Trigonal Cr3Co4Sn2 from first principles

Cr3Co4Sn2 was built from Fe3Co4Ge2 (P-3m1) by replacing Ge by Sn, then replacing Fe by Cr.

PBEsol: plane-wave DFT (our DFT code), gave the structure
HSE06: hybrid DFT (our DFT code), relaxed for itself
PET-OMat-S: machine-learned potential, relaxed for itself
r2SCAN: meta-GGA DFT (GPAW), at the PBEsol geometry

Computing times, on virtual CPUs of a shared AMD EPYC server
Method | k-points | One run
PBEsol (our DFT code) | 9×9×4 | 74 s on 1 CPU
r2SCAN (GPAW) | 9×9×4 | not given
HSE06 (our DFT code) | 9×9×4 | 2.2 min on 16 CPUs
PET-OMat-S | n/a | under 1 s on 1 CPU
PBEsol+DMFT (w2dynamics) | 12×12×6 | not given
One run is the wall time to compute the 9-atom cell from scratch, at fixed geometry with those k-points, plus any analysis of its bands, orbitals and charges, which differs between methods. DMFT's k-points and times are for primitive cells, which can have fewer atoms, and one run covers its bands and all the iterations of its loop.

HSE06 tends to make a metal's bands too wide and its moments too large, so a GGA is often nearer to measurement. The density of states is a broadened average over interpolated bands, and can be 20% or more from the value at the Fermi level itself. Bulk Cr3Co4Sn2 was computed with parallel spins. At its relaxed geometry under PBEsol, the lower of two antiparallel starts ends about 25 meV per magnetic atom lower, so the moment, gap and stability given are not the ground state's.

The crystal is trigonal (P-3m1). Its primitive cell in fractional coordinates:
a, b, c = 4.128, 4.128, 7.761 Å; α, β, γ = 90°, 90°, 120°
Cr 0 0 0
Cr 0.3333 0.6667 0.4436
Cr 0.6667 0.3333 0.5564
Co 0 0 0.3464
Co 0 0 0.6536
Co 0.3333 0.6667 0.1132
Co 0.6667 0.3333 0.8868
Sn 0.3333 0.6667 0.7821
Sn 0.6667 0.3333 0.2179

At 0 K, PET-OMat-S finds no imaginary vibration in a supercell of 36 atoms. In PBEsol it is unstable against its elements.

Formation energy (eV/atom): PBEsol gives 0.136, PET-OMat-S gives 0.110
Spin moment per atom (μB): PBEsol gives 0.96, HSE06 gives 1.85, r2SCAN gives 1.06
Volume per atom (Å³): PBEsol gives 12.72, PET-OMat-S gives 13.47
Bulk modulus (GPa): PET-OMat-S gives 159
Density of states at E_F (states/eV per atom): PBEsol gives 1.00, HSE06 gives 0.29, r2SCAN gives 0.63

It has no band gap in PBEsol, and the states at the Fermi level are mainly Cr d and Co d. It has none in HSE06 either. Dynamical mean-field theory (PBEsol+DMFT in w2dynamics; U = 7.3 eV and J = 0.88 eV on Co d; U = 4.5 eV and J = 0.7 eV on Cr d) describes the paramagnet at 600 K. Such results depend on U and J. The paramagnet is a metal whose carriers scatter off the localised d electrons of Cr, so no mass enhancement is given. It has unscreened d moments of up to 3.4 μB.